Relaxed structures: MgMnCoPt

Biaxial strain was applied to MgMnCoPt in the (100) plane. Positive strain is tensile. The atoms and the rest of the lattice relaxed, so that the only stress is the imposed one.

MgMnCoPt (P-42m), spin-polarized, relaxed in r2SCAN:
{"group": "P-42m", "cell": {"a": 6.054, "c": 6.173}, "sites": [["Co", "1a", 0, 0, 0], ["Co", "1b", 0.5, 0.5, 0.5], ["Co", "2f", 0, 0.5, 0.5], ["Mg", "4n", 0.2519, 0.2519, 0.7427], ["Mn", "4n", 0.2542, 0.2542, 0.2678], ["Pt", "1c", 0, 0, 0.5], ["Pt", "1d", 0.5, 0.5, 0], ["Pt", "2e", 0, 0.5, 0]]}

MgMnCoPt (P-42m), spin-polarized, relaxed in HSE06:
{"group": "P-42m", "cell": {"a": 6.213, "c": 6.297}, "sites": [["Co", "1a", 0, 0, 0], ["Co", "1b", 0.5, 0.5, 0.5], ["Co", "2f", 0, 0.5, 0.5], ["Mg", "4n", 0.2507, 0.2507, 0.7495], ["Mn", "4n", 0.2509, 0.2509, 0.2516], ["Pt", "1c", 0, 0, 0.5], ["Pt", "1d", 0.5, 0.5, 0], ["Pt", "2e", 0, 0.5, 0]]}

MgMnCoPt (P-42m), -1% biaxial strain in the (100) plane, spin-polarized, relaxed in r2SCAN:
{"group": "P222", "cell": {"a": 5.994, "b": 6.112, "c": 6.144}, "sites": [["Co", "1a", 0, 0, 0], ["Co", "1e", 0.5, 0.5, 0], ["Co", "1g", 0, 0.5, 0.5], ["Co", "1h", 0.5, 0.5, 0.5], ["Mg", "4u", 0.2519, 0.2571, 0.748], ["Mn", "4u", 0.2541, 0.2674, 0.2543], ["Pt", "1b", 0.5, 0, 0], ["Pt", "1c", 0, 0.5, 0], ["Pt", "1d", 0, 0, 0.5], ["Pt", "1f", 0.5, 0, 0.5]]}

MgMnCoPt (P-42m), -1% biaxial strain in the (100) plane, spin-polarized, relaxed in PBEsol:
{"group": "P222", "cell": {"a": 5.9, "b": 5.938, "c": 6.059}, "sites": [["Co", "1a", 0, 0, 0], ["Co", "1e", 0.5, 0.5, 0], ["Co", "1g", 0, 0.5, 0.5], ["Co", "1h", 0.5, 0.5, 0.5], ["Mg", "4u", 0.2504, 0.2562, 0.7496], ["Mn", "4u", 0.2527, 0.2648, 0.2524], ["Pt", "1b", 0.5, 0, 0], ["Pt", "1c", 0, 0.5, 0], ["Pt", "1d", 0, 0, 0.5], ["Pt", "1f", 0.5, 0, 0.5]]}

MgMnCoPt (P-42m), -1% biaxial strain in the (100) plane, spin-polarized, relaxed in HSE06 (doubtful: the cells may be in different spin or electronic states, so their differences needn't come from the stated change):
{"group": "P222", "cell": {"a": 6.15, "b": 6.235, "c": 6.35}, "sites": [["Co", "1a", 0, 0, 0], ["Co", "1e", 0.5, 0.5, 0], ["Co", "1g", 0, 0.5, 0.5], ["Co", "1h", 0.5, 0.5, 0.5], ["Mg", "4u", 0.2512, 0.2501, 0.7492], ["Mn", "4u", 0.2515, 0.2509, 0.2509], ["Pt", "1b", 0.5, 0, 0], ["Pt", "1c", 0, 0.5, 0], ["Pt", "1d", 0, 0, 0.5], ["Pt", "1f", 0.5, 0, 0.5]]}

MgMnCoPt (P-42m), +1% biaxial strain in the (100) plane, spin-polarized, relaxed in r2SCAN:
{"group": "P222", "cell": {"a": 5.98, "b": 6.115, "c": 6.235}, "sites": [["Co", "1a", 0, 0, 0], ["Co", "1f", 0.5, 0, 0.5], ["Co", "1g", 0, 0.5, 0.5], ["Co", "1h", 0.5, 0.5, 0.5], ["Mg", "4u", 0.2519, 0.252, 0.7428], ["Mn", "4u", 0.2541, 0.2544, 0.2679], ["Pt", "1b", 0.5, 0, 0], ["Pt", "1c", 0, 0.5, 0], ["Pt", "1d", 0, 0, 0.5], ["Pt", "1e", 0.5, 0.5, 0]]}

MgMnCoPt (P-42m), +1% biaxial strain in the (100) plane, spin-polarized, relaxed in PBEsol:
{"group": "P222", "cell": {"a": 5.883, "b": 6.019, "c": 6.058}, "sites": [["Co", "1a", 0, 0, 0], ["Co", "1f", 0.5, 0, 0.5], ["Co", "1g", 0, 0.5, 0.5], ["Co", "1h", 0.5, 0.5, 0.5], ["Mg", "4u", 0.2503, 0.2504, 0.7436], ["Mn", "4u", 0.2527, 0.2526, 0.2655], ["Pt", "1b", 0.5, 0, 0], ["Pt", "1c", 0, 0.5, 0], ["Pt", "1d", 0, 0, 0.5], ["Pt", "1e", 0.5, 0.5, 0]]}

MgMnCoPt (P-42m), +1% biaxial strain in the (100) plane, spin-polarized, relaxed in HSE06:
{"group": "P222", "cell": {"a": 6.138, "b": 6.274, "c": 6.361}, "sites": [["Co", "1a", 0, 0, 0], ["Co", "1f", 0.5, 0, 0.5], ["Co", "1g", 0, 0.5, 0.5], ["Co", "1h", 0.5, 0.5, 0.5], ["Mg", "4u", 0.2505, 0.2507, 0.7499], ["Mn", "4u", 0.2506, 0.2508, 0.2511], ["Pt", "1b", 0.5, 0, 0], ["Pt", "1c", 0, 0.5, 0], ["Pt", "1d", 0, 0, 0.5], ["Pt", "1e", 0.5, 0.5, 0]]}

MgMnCoPt (P-42m), +2% biaxial strain in the (100) plane, spin-polarized, relaxed in r2SCAN:
{"group": "P222", "cell": {"a": 5.916, "b": 6.175, "c": 6.297}, "sites": [["Co", "1a", 0, 0, 0], ["Co", "1f", 0.5, 0, 0.5], ["Co", "1g", 0, 0.5, 0.5], ["Co", "1h", 0.5, 0.5, 0.5], ["Mg", "4u", 0.2519, 0.2521, 0.7431], ["Mn", "4u", 0.254, 0.2546, 0.2678], ["Pt", "1b", 0.5, 0, 0], ["Pt", "1c", 0, 0.5, 0], ["Pt", "1d", 0, 0, 0.5], ["Pt", "1e", 0.5, 0.5, 0]]}

MgMnCoPt (P-42m), +2% biaxial strain in the (100) plane, spin-polarized, relaxed in PBEsol:
{"group": "P222", "cell": {"a": 5.817, "b": 6.078, "c": 6.118}, "sites": [["Co", "1a", 0, 0, 0], ["Co", "1f", 0.5, 0, 0.5], ["Co", "1g", 0, 0.5, 0.5], ["Co", "1h", 0.5, 0.5, 0.5], ["Mg", "4u", 0.2503, 0.2503, 0.7438], ["Mn", "4u", 0.2528, 0.2527, 0.2656], ["Pt", "1b", 0.5, 0, 0], ["Pt", "1c", 0, 0.5, 0], ["Pt", "1d", 0, 0, 0.5], ["Pt", "1e", 0.5, 0.5, 0]]}

MgMnCoPt (P-42m), +2% biaxial strain in the (100) plane, spin-polarized, relaxed in HSE06 (doubtful: the cells may be in different spin or electronic states, so their differences needn't come from the stated change):
{"group": "P222", "cell": {"a": 6.052, "b": 6.336, "c": 6.424}, "sites": [["Co", "1a", 0, 0, 0], ["Co", "1f", 0.5, 0, 0.5], ["Co", "1g", 0, 0.5, 0.5], ["Co", "1h", 0.5, 0.5, 0.5], ["Mg", "4u", 0.2509, 0.2506, 0.7506], ["Mn", "4u", 0.2512, 0.2506, 0.2505], ["Pt", "1b", 0.5, 0, 0], ["Pt", "1c", 0, 0.5, 0], ["Pt", "1d", 0, 0, 0.5], ["Pt", "1e", 0.5, 0.5, 0]]}

MgMnCoPt (P-42m), +2% biaxial strain in the (100) plane, other dimensions held, spin-polarized, relaxed in r2SCAN:
{"group": "P222", "cell": {"a": 6.054, "b": 6.175, "c": 6.297}, "sites": [["Co", "1a", 0, 0, 0], ["Co", "1f", 0.5, 0, 0.5], ["Co", "1g", 0, 0.5, 0.5], ["Co", "1h", 0.5, 0.5, 0.5], ["Mg", "4u", 0.252, 0.2521, 0.7434], ["Mn", "4u", 0.254, 0.2543, 0.2674], ["Pt", "1b", 0.5, 0, 0], ["Pt", "1c", 0, 0.5, 0], ["Pt", "1d", 0, 0, 0.5], ["Pt", "1e", 0.5, 0.5, 0]]}

MgMnCoPt (P-42m), +2% biaxial strain in the (100) plane, other dimensions held, spin-polarized, relaxed in PBEsol:
{"group": "P222", "cell": {"a": 5.959, "b": 6.078, "c": 6.118}, "sites": [["Co", "1a", 0, 0, 0], ["Co", "1f", 0.5, 0, 0.5], ["Co", "1g", 0, 0.5, 0.5], ["Co", "1h", 0.5, 0.5, 0.5], ["Mg", "4u", 0.2503, 0.2503, 0.7441], ["Mn", "4u", 0.2527, 0.2526, 0.2656], ["Pt", "1b", 0.5, 0, 0], ["Pt", "1c", 0, 0.5, 0], ["Pt", "1d", 0, 0, 0.5], ["Pt", "1e", 0.5, 0.5, 0]]}

MgMnCoPt (P-42m), +2% biaxial strain in the (100) plane, other dimensions held, spin-polarized, relaxed in HSE06:
{"group": "P222", "cell": {"a": 6.212, "b": 6.336, "c": 6.424}, "sites": [["Co", "1a", 0, 0, 0], ["Co", "1f", 0.5, 0, 0.5], ["Co", "1g", 0, 0.5, 0.5], ["Co", "1h", 0.5, 0.5, 0.5], ["Mg", "4u", 0.2503, 0.2503, 0.7512], ["Mn", "4u", 0.2503, 0.2503, 0.2494], ["Pt", "1b", 0.5, 0, 0], ["Pt", "1c", 0, 0.5, 0], ["Pt", "1d", 0, 0, 0.5], ["Pt", "1e", 0.5, 0.5, 0]]}
